Crystal record: MgLa3S (Pmmm)

This crystal was modelled from MgLa3O (Pmmm) by replacing O by S.

We optimised the atoms and lattice with plane-wave r2SCAN in our DFT code, keeping the symmetry. For comparison we relaxed it with the hybrid HSE06 (our DFT code), PBEsol (our DFT code) and the machine-learned potential SevenNet-0.

Computing times, on virtual CPUs of a shared AMD EPYC server
Method | k-points | One run
r2SCAN (our DFT code) | 11×8×6 | 70 s on 1 CPU
r2SCAN (VASP) | 11×8×6 | not given
PBEsol (our DFT code) | 11×8×6 | 44 s on 1 CPU
MS0 (VASP) | 11×8×6 | not given
r2SCAN+rVV10 (VASP) | 11×8×6 | not given
HSE06 (our DFT code) | 9×7×5 | 38 s on 6 CPUs
HISS (our DFT code) | 9×7×5 | 41 s on 6 CPUs
SevenNet-0 | n/a | under 1 s on 1 CPU
One run is the wall time to compute the 5-atom cell from scratch, at fixed geometry with those k-points, plus any analysis of its bands, orbitals and charges, which differs between methods.

A machine-learned potential finds that this structure, once disturbed, distorts and gains at least 73 meV per atom. The formation energy's elemental references include the S8 molecule. HSE06 tends to make a metal's bands too wide and its moments too large, so a GGA is often nearer to measurement. The density of states is a broadened average over interpolated bands, and can be 20% or more from the value at the Fermi level itself.

data_MgLa3S
_symmetry_space_group_name_H-M 'Pmmm'
_symmetry_Int_Tables_number 47
_cell_length_a 3.974
_cell_length_b 5.541
_cell_length_c 7.547
_cell_angle_alpha 90
_cell_angle_beta 90
_cell_angle_gamma 90
loop_
_atom_site_label
_atom_site_fract_x
_atom_site_fract_y
_atom_site_fract_z
S1 0 0.5 0
Mg1 0 0 0.5
La1 0 0 0
La2 0.5 0.5 0.27

Property | r2SCAN | HSE06 | PBEsol | SevenNet-0
Formation energy (eV/atom) | −0.863 | −0.863 | −0.760 | −0.718
Volume per atom (Å³) | 33.24 | 33.54 | 31.47 | 30.74
Bulk modulus (GPa) | 31 | 33 | 32 | n/a
Density of states at E_F (states/eV per atom) | 0.89 | 0.70 | 0.99 | n/a
Shear modulus (GPa) | 15 | 15 | 16 | n/a
Debye temperature from elasticity (K) | 186 | 183 | 189 | n/a

It has no band gap in r2SCAN, and the states at the Fermi level are mainly La d. It has none in HSE06 or HISS either.

At 0 K, PBEsol finds no imaginary vibration at the zone centre, though SevenNet-0 finds almost no stiffness against one strain.